Relaxed structures: CaAuGa6

Biaxial strain was applied to CaAuGa6 in the (001) plane. Positive strain is tensile. Indices refer to the conventional cell of the ordered crystal (P4/mmm). The atoms and the rest of the lattice relaxed, so that the only stress is the imposed one.

CaAuGa6 (P4/mmm), relaxed in r2SCAN (VASP):
{"group": "P4/mmm", "cell": {"a": 4.41, "c": 8.032}, "sites": [["Au", "1b", 0, 0, 0.5], ["Ca", "1a", 0, 0, 0], ["Ga", "2h", 0.5, 0.5, 0.1511], ["Ga", "4i", 0, 0.5, 0.3215]]}

CaAuGa6 (P4/mmm), relaxed in PBEsol (GPAW):
{"group": "P4/mmm", "cell": {"a": 4.394, "c": 8.116}, "sites": [["Au", "1b", 0, 0, 0.5], ["Ca", "1a", 0, 0, 0], ["Ga", "2h", 0.5, 0.5, 0.1498], ["Ga", "4i", 0, 0.5, 0.3214]]}

CaAuGa6 (P4/mmm), -3% biaxial strain in the (001) plane, relaxed in r2SCAN (VASP):
{"group": "P4/mmm", "cell": {"a": 4.277, "c": 8.39}, "sites": [["Au", "1b", 0, 0, 0.5], ["Ca", "1a", 0, 0, 0], ["Ga", "2h", 0.5, 0.5, 0.1462], ["Ga", "4i", 0, 0.5, 0.3181]]}

CaAuGa6 (P4/mmm), -3% biaxial strain in the (001) plane, relaxed in PBEsol (GPAW):
{"group": "P4/mmm", "cell": {"a": 4.262, "c": 8.467}, "sites": [["Au", "1b", 0, 0, 0.5], ["Ca", "1a", 0, 0, 0], ["Ga", "2h", 0.5, 0.5, 0.145], ["Ga", "4i", 0, 0.5, 0.3188]]}

CaAuGa6 (P4/mmm), -1.5% biaxial strain in the (001) plane, relaxed in r2SCAN (VASP):
{"group": "P4/mmm", "cell": {"a": 4.343, "c": 8.234}, "sites": [["Au", "1b", 0, 0, 0.5], ["Ca", "1a", 0, 0, 0], ["Ga", "2h", 0.5, 0.5, 0.1481], ["Ga", "4i", 0, 0.5, 0.3197]]}

CaAuGa6 (P4/mmm), -1.5% biaxial strain in the (001) plane, relaxed in PBEsol (GPAW):
{"group": "P4/mmm", "cell": {"a": 4.328, "c": 8.306}, "sites": [["Au", "1b", 0, 0, 0.5], ["Ca", "1a", 0, 0, 0], ["Ga", "2h", 0.5, 0.5, 0.1471], ["Ga", "4i", 0, 0.5, 0.32]]}

CaAuGa6 (P4/mmm), +1.5% biaxial strain in the (001) plane, relaxed in r2SCAN (VASP):
{"group": "P4/mmm", "cell": {"a": 4.476, "c": 7.888}, "sites": [["Au", "1b", 0, 0, 0.5], ["Ca", "1a", 0, 0, 0], ["Ga", "2h", 0.5, 0.5, 0.154], ["Ga", "4i", 0, 0.5, 0.3225]]}

CaAuGa6 (P4/mmm), +1.5% biaxial strain in the (001) plane, relaxed in PBEsol (GPAW):
{"group": "P4/mmm", "cell": {"a": 4.459, "c": 7.963}, "sites": [["Au", "1b", 0, 0, 0.5], ["Ca", "1a", 0, 0, 0], ["Ga", "2h", 0.5, 0.5, 0.1526], ["Ga", "4i", 0, 0.5, 0.3225]]}

CaAuGa6 (P4/mmm), +3% biaxial strain in the (001) plane, relaxed in r2SCAN (VASP) (doubtful):
{"group": "P4/mmm", "cell": {"a": 4.542, "c": 7.754}, "sites": [["Au", "1b", 0, 0, 0.5], ["Ca", "1a", 0, 0, 0], ["Ga", "2h", 0.5, 0.5, 0.1573], ["Ga", "4i", 0, 0.5, 0.3229]]}

CaAuGa6 (P4/mmm), +3% biaxial strain in the (001) plane, relaxed in PBEsol (GPAW):
{"group": "P4/mmm", "cell": {"a": 4.525, "c": 7.817}, "sites": [["Au", "1b", 0, 0, 0.5], ["Ca", "1a", 0, 0, 0], ["Ga", "2h", 0.5, 0.5, 0.1559], ["Ga", "4i", 0, 0.5, 0.3227]]}

CaAuGa6 (P4/mmm), +3% biaxial strain in the (001) plane, other dimensions held, relaxed in r2SCAN (VASP):
{"group": "P4/mmm", "cell": {"a": 4.542, "c": 8.032}, "sites": [["Au", "1b", 0, 0, 0.5], ["Ca", "1a", 0, 0, 0], ["Ga", "2h", 0.5, 0.5, 0.1542], ["Ga", "4i", 0, 0.5, 0.324]]}

CaAuGa6 (P4/mmm), +3% biaxial strain in the (001) plane, other dimensions held, relaxed in PBEsol (GPAW):
{"group": "P4/mmm", "cell": {"a": 4.525, "c": 8.116}, "sites": [["Au", "1b", 0, 0, 0.5], ["Ca", "1a", 0, 0, 0], ["Ga", "2h", 0.5, 0.5, 0.1529], ["Ga", "4i", 0, 0.5, 0.3241]]}
